Orthorhombic V2Pt3 from first principles

This crystal was modelled from Nb2Pt3 (Immm) by replacing Nb by V.

Method
r2SCAN: meta-GGA DFT (VASP), gave the structure
RPA@r2SCAN: random-phase approximation (VASP), at the r2SCAN geometry
PET-MAD-S 1.6: machine-learned potential, relaxed for itself

Computing times, on virtual CPUs of a shared Intel Xeon server
Method | k-points | One run
r2SCAN (VASP) | 14×14×14 | 3.2 min on 6 CPUs
SCAN+rVV10 (VASP) | 14×14×14 | 5.4 min on 4 CPUs
RPA@r2SCAN (VASP) | n/a | 2.4 h on 16 CPUs
PET-MAD-S 1.6 | n/a | under 1 s on 1 CPU
One run is the wall time to compute the 5-atom cell from scratch, at fixed geometry with those k-points, plus any analysis of its bands, orbitals and charges, which differs between methods. The RPA's time for a cell covers about twenty starts of its program, on the primitive cell and several k-meshes, which count as one run.

The RPA's numerical error is about 5 meV per atom in a crystal with a clear gap and 15 in one without, or at times three times that, so it doesn't resolve smaller differences. The density of states is a broadened average over interpolated bands, and can be 20% or more from the value at the Fermi level itself.

Structure
Orthorhombic, Immm (No. 71), with a = 2.710 Å, b = 3.826 Å, c = 13.825 Å
V 4i (0, 0, 0.3955)
Pt 2a (0, 0, 0), 4i (0, 0, 0.1948)

Properties
Method | Formation energy (eV/atom) | Volume per atom (Å³) | Bulk modulus (GPa) | Density of states at E_F (states/eV per atom)
r2SCAN | −0.590 | 14.33 | n/a | 0.79
RPA@r2SCAN | −0.602 | n/a | n/a | n/a
PET-MAD-S 1.6 | −0.575 | 14.29 | 232 | n/a

It has no band gap in r2SCAN, and the states at the Fermi level are mainly V d and Pt d.

Experiment
A sample of this composition has been made, with a cell that fits Fm-3m (Waterstrat et al., 1971).

Stability
At 0 K, PET-MAD-S 1.6 finds no imaginary vibration in a supercell of 40 atoms.